Ga4BNP4 (R3m)

The starting structure is that of GaP (F-43m), with 1/5 of the P replaced by N and 1/5 of the Ga replaced by B in one ordered arrangement.

Structure relaxed by r2SCAN in our DFT code. Relaxed separately: the hybrid HSE06 (our DFT code) and PBEsol (our DFT code).

Computing times, on virtual CPUs of a shared AMD EPYC server
Method | k-points | One run
r2SCAN (our DFT code) | 10×10×10 | 3.3 min on 1 CPU
PBEsol (our DFT code) | 10×10×10 | 93 s on 1 CPU
TPSS (VASP) | 10×10×10 | not given
TM (VASP) | 10×10×10 | not given
HSE06 (our DFT code) | 10×10×10 | 80 s on 16 CPUs
HISS (our DFT code) | 10×10×10 | 72 s on 16 CPUs
One run is the wall time to compute the 10-atom cell from scratch, at fixed geometry with those k-points, plus any analysis of its bands, orbitals and charges, which differs between methods.

The formation energy's elemental references include orthorhombic P.

The crystal is trigonal (R3m). Its primitive cell in JSON:
{"lattice_angstrom": [[-1.8013, 3.12, 0.0], [1.8013, 3.12, 0.0], [-1.8013, -1.04, -14.8212]], "species": ["B", "N", "P", "P", "P", "P", "Ga", "Ga", "Ga", "Ga"], "fractional": [[0.0022, 0.9957, 0.9935], [0.7476, 0.5048, 0.7572], [0.958, 0.084, 0.126], [0.5518, 0.8963, 0.3445], [0.1456, 0.7087, 0.5631], [0.3491, 0.3019, 0.9528], [0.6041, 0.7918, 0.1877], [0.1979, 0.6041, 0.4062], [0.7915, 0.4169, 0.6254], [0.4021, 0.1957, 0.7936]]}

B has 4 P at 1.96 to 2.17 Å.

At 0 K, r2SCAN finds no imaginary vibration at the zone centre.

Band gap (eV): r2SCAN gives 0.09, HSE06 gives 0.49, PBEsol gives 0.00
Formation energy (eV/atom): r2SCAN gives −0.281, HSE06 gives −0.246, PBEsol gives −0.206
Volume per atom (Å³): r2SCAN gives 16.66, HSE06 gives 16.68, PBEsol gives 16.52
Harmonic-mean electron mass (m_e): HSE06 gives 0.194
Harmonic-mean hole mass (m_e): HSE06 gives 0.28

The r2SCAN gap is so narrow that the bands may be crossed or inverted. The hybrid HISS in our DFT code disagrees on the band gap, giving 0.91 eV.